Relaxed structures: KSrCO3F

In KSrCO3F, one O atom in 18 was replaced by N or P. All runs used one cell of 42 atoms, in which the atoms and the lattice relaxed.

KSrCO3F (P-6m2), relaxed in r2SCAN+rVV10:
{"group": "P-6m2", "cell": {"a": 5.217, "c": 4.683}, "sites": [["C", "1b", 0, 0, 0.5], ["F", "1c", "1/3", "2/3", 0], ["K", "1e", "2/3", "1/3", 0], ["O", "3k", 0.2855, 0.1428, 0.5], ["Sr", "1d", "1/3", "2/3", 0.5]]}

N substituting for O in KSrCO3F (P-6m2), 1 in 18, spin-polarized, relaxed in PBEsol:
{"group": "Amm2", "cell": {"a": 9.362, "b": 15.77, "c": 9.073}, "sites": [["C", "2a", 0, 0, 0.6658], ["C", "2b", 0.5, 0, 0.67], ["C", "4d", 0, 0.1666, 0.1659], ["C", "4e", 0.5, 0.1668, 0.1662], ["F", "4c", 0.25, 0, 0.0062], ["F", "8f", 0.25, 0.1725, 0.4998], ["K", "4c", 0.2495, 0, 0.3309], ["K", "8f", 0.2484, 0.167, 0.8327], ["N", "2b", 0.5, 0, 0.5255], ["O", "2a", 0, 0, 0.5232], ["O", "4d", 0, 0.0711, 0.7371], ["O", "4d", 0, 0.0957, 0.2377], ["O", "4d", 0, 0.1663, 0.0234], ["O", "4d", 0, 0.2378, 0.2369], ["O", "4e", 0.5, 0.0719, 0.7413], ["O", "4e", 0.5, 0.0961, 0.2381], ["O", "4e", 0.5, 0.1664, 0.0236], ["O", "4e", 0.5, 0.2381, 0.2367], ["Sr", "2a", 0, 0, 0], ["Sr", "2b", 0.5, 0, 0.0038], ["Sr", "4d", 0, 0.167, 0.4992], ["Sr", "4e", 0.5, 0.1702, 0.4978]]}

P substituting for O in KSrCO3F (P-6m2), 1 in 18, spin-polarized, relaxed in PBEsol:
{"group": "Amm2", "cell": {"a": 9.342, "b": 16.12, "c": 9.22}, "sites": [["C", "2a", 0, 0, 0.6327], ["C", "2b", 0.5, 0, 0.6758], ["C", "4d", 0, 0.1671, 0.163], ["C", "4e", 0.5, 0.1662, 0.1732], ["F", "4c", 0.2521, 0, 0.3161], ["F", "8f", 0.2514, 0.1892, 0.8322], ["K", "4c", 0.2751, 0, 0.0216], ["K", "8f", 0.2519, 0.1669, 0.5027], ["O", "2b", 0.5, 0, 0.816], ["O", "4d", 0, 0.0698, 0.5644], ["O", "4d", 0, 0.0994, 0.0883], ["O", "4d", 0, 0.1636, 0.3029], ["O", "4d", 0, 0.2384, 0.0975], ["O", "4e", 0.5, 0.0696, 0.6052], ["O", "4e", 0.5, 0.0971, 0.1011], ["O", "4e", 0.5, 0.1648, 0.3134], ["O", "4e", 0.5, 0.236, 0.104], ["P", "2a", 0, 0, 0.824], ["Sr", "2a", 0, 0, 0.3122], ["Sr", "2b", 0.5, 0, 0.3448], ["Sr", "4d", 0, 0.1817, 0.8387], ["Sr", "4e", 0.5, 0.1697, 0.838]]}

P substituting for O in KSrCO3F (P-6m2), 1 in 18, spin-polarized, relaxed in r2SCAN+rVV10:
{"group": "Amm2", "cell": {"a": 9.328, "b": 16.074, "c": 9.208}, "sites": [["C", "2a", 0, 0, 0.656], ["C", "2b", 0.5, 0, 0.7034], ["C", "4d", 0, 0.1664, 0.1585], ["C", "4e", 0.5, 0.167, 0.1719], ["F", "4c", 0.2481, 0, 0.0143], ["F", "8f", 0.2486, 0.19, 0.5031], ["K", "4c", 0.2262, 0, 0.3092], ["K", "8f", 0.2481, 0.1664, 0.8303], ["O", "2a", 0, 0, 0.516], ["O", "4d", 0, 0.0696, 0.7265], ["O", "4d", 0, 0.097, 0.2301], ["O", "4d", 0, 0.1651, 0.0185], ["O", "4d", 0, 0.236, 0.2281], ["O", "4e", 0.5, 0.07, 0.771], ["O", "4e", 0.5, 0.0994, 0.2466], ["O", "4e", 0.5, 0.1635, 0.0322], ["O", "4e", 0.5, 0.2383, 0.2374], ["P", "2b", 0.5, 0, 0.5121], ["Sr", "2a", 0, 0, 0.9868], ["Sr", "2b", 0.5, 0, 0.0224], ["Sr", "4d", 0, 0.1692, 0.4937], ["Sr", "4e", 0.5, 0.1816, 0.4969]]}
